Relaxed structures: C16H4Cl4N4

In C16H4Cl4N4, every Cl atom was replaced by Br or I. Each began in the structure of C16H4Cl4N4, and the atoms and the lattice relaxed within its symmetry.

C16H4Br4N4 (P-1), relaxed in rVV10:
{"group": "P-1", "cell": {"a": 5.946, "b": 6.014, "c": 11.013, "alpha": 81.45, "beta": 74.39, "gamma": 82.74}, "sites": [["Br", "2i", 0.1684, 0.6281, 0.215], ["Br", "2i", 0.2825, 0.2822, 0.9701], ["C", "2i", 0.2459, 0.9651, 0.3476], ["C", "2i", 0.3024, 0.9523, 0.8042], ["C", "2i", 0.3487, 0.8456, 0.2454], ["C", "2i", 0.3656, 0.1281, 0.3777], ["C", "2i", 0.3792, 0.3897, 0.4988], ["C", "2i", 0.3883, 0.5655, 0.5799], ["C", "2i", 0.4026, 0.828, 0.7007], ["C", "2i", 0.4238, 0.1138, 0.8307], ["H", "2i", 0.0715, 0.9304, 0.4061], ["H", "2i", 0.1285, 0.9175, 0.863], ["N", "2i", 0.2524, 0.2405, 0.4825], ["N", "2i", 0.2734, 0.6675, 0.6781]]}

C16H4Br4N4 (P-1), relaxed in r2SCAN+D3(BJ):
{"group": "P-1", "cell": {"a": 5.977, "b": 6.035, "c": 11.021, "alpha": 81.83, "beta": 74.76, "gamma": 82.89}, "sites": [["Br", "2i", 0.1754, 0.6328, 0.2159], ["Br", "2i", 0.2872, 0.2761, 0.9655], ["C", "2i", 0.2492, 0.9658, 0.3495], ["C", "2i", 0.3055, 0.9523, 0.8002], ["C", "2i", 0.3503, 0.8469, 0.2481], ["C", "2i", 0.3672, 0.1283, 0.3796], ["C", "2i", 0.3806, 0.3897, 0.4989], ["C", "2i", 0.3898, 0.5664, 0.5789], ["C", "2i", 0.4043, 0.8285, 0.6976], ["C", "2i", 0.4251, 0.1127, 0.8271], ["H", "2i", 0.077, 0.9322, 0.4069], ["H", "2i", 0.1342, 0.9181, 0.858], ["N", "2i", 0.2559, 0.2411, 0.4828], ["N", "2i", 0.2769, 0.6691, 0.6754]]}

C16H4Br4N4 (P-1), relaxed in r2SCAN+D3(BJ)-ATM:
{"group": "P-1", "cell": {"a": 5.995, "b": 6.044, "c": 11.08, "alpha": 82.09, "beta": 74.78, "gamma": 83.03}, "sites": [["Br", "2i", 0.1762, 0.6328, 0.2163], ["Br", "2i", 0.2885, 0.2745, 0.9647], ["C", "2i", 0.25, 0.9655, 0.3498], ["C", "2i", 0.3068, 0.9515, 0.7995], ["C", "2i", 0.3506, 0.847, 0.2486], ["C", "2i", 0.3675, 0.1283, 0.3799], ["C", "2i", 0.3811, 0.3895, 0.4989], ["C", "2i", 0.3904, 0.5661, 0.5787], ["C", "2i", 0.405, 0.828, 0.6972], ["C", "2i", 0.4259, 0.112, 0.8265], ["H", "2i", 0.0787, 0.9316, 0.407], ["H", "2i", 0.1362, 0.9169, 0.8571], ["N", "2i", 0.2568, 0.2408, 0.4828], ["N", "2i", 0.2781, 0.6684, 0.675]]}

C16H4I4N4 (P-1), relaxed in rVV10:
{"group": "P-1", "cell": {"a": 5.839, "b": 6.478, "c": 11.473, "alpha": 103.63, "beta": 96.85, "gamma": 95.29}, "sites": [["C", "2i", 0.0413, 0.6121, 0.3593], ["C", "2i", 0.0551, 0.1136, 0.7923], ["C", "2i", 0.1064, 0.7434, 0.1825], ["C", "2i", 0.1219, 0.2437, 0.6127], ["C", "2i", 0.1524, 0.6031, 0.2581], ["C", "2i", 0.1739, 0.1044, 0.6916], ["C", "2i", 0.3843, 0.113, 0.4983], ["C", "2i", 0.4378, 0.9734, 0.5775], ["H", "2i", 0.078, 0.5046, 0.4175], ["H", "2i", 0.0951, 0.0067, 0.8504], ["I", "2i", 0.2828, 0.7401, 0.0312], ["I", "2i", 0.3832, 0.3668, 0.2295], ["N", "2i", 0.23, 0.2468, 0.5112], ["N", "2i", 0.339, 0.9624, 0.6726]]}

C16H4I4N4 (P-1), relaxed in r2SCAN+D3(BJ):
{"group": "P-1", "cell": {"a": 5.887, "b": 6.502, "c": 11.536, "alpha": 104.13, "beta": 96.23, "gamma": 94.94}, "sites": [["C", "2i", 0.0413, 0.6173, 0.3614], ["C", "2i", 0.054, 0.1131, 0.7884], ["C", "2i", 0.1071, 0.7455, 0.1863], ["C", "2i", 0.1218, 0.2403, 0.6109], ["C", "2i", 0.1527, 0.6072, 0.2611], ["C", "2i", 0.173, 0.1034, 0.6887], ["C", "2i", 0.3843, 0.1115, 0.4982], ["C", "2i", 0.4369, 0.9742, 0.5767], ["H", "2i", 0.0771, 0.5115, 0.4187], ["H", "2i", 0.0935, 0.008, 0.8456], ["I", "2i", 0.2791, 0.7404, 0.0365], ["I", "2i", 0.3805, 0.3753, 0.2308], ["N", "2i", 0.2303, 0.2428, 0.5108], ["N", "2i", 0.3373, 0.9636, 0.6702]]}

C16H4I4N4 (P-1), relaxed in r2SCAN+D3(BJ)-ATM:
{"group": "P-1", "cell": {"a": 5.889, "b": 6.532, "c": 11.58, "alpha": 104.08, "beta": 96.1, "gamma": 94.76}, "sites": [["C", "2i", 0.0412, 0.6176, 0.3613], ["C", "2i", 0.0543, 0.1139, 0.7879], ["C", "2i", 0.1068, 0.745, 0.1867], ["C", "2i", 0.1219, 0.2402, 0.6109], ["C", "2i", 0.1526, 0.6072, 0.2613], ["C", "2i", 0.1733, 0.1039, 0.6885], ["C", "2i", 0.3843, 0.1112, 0.4983], ["C", "2i", 0.4371, 0.9746, 0.5765], ["H", "2i", 0.077, 0.5123, 0.4185], ["H", "2i", 0.0939, 0.0091, 0.8449], ["I", "2i", 0.2786, 0.7397, 0.0372], ["I", "2i", 0.3805, 0.3758, 0.2308], ["N", "2i", 0.2303, 0.2424, 0.511], ["N", "2i", 0.3377, 0.9643, 0.6699]]}
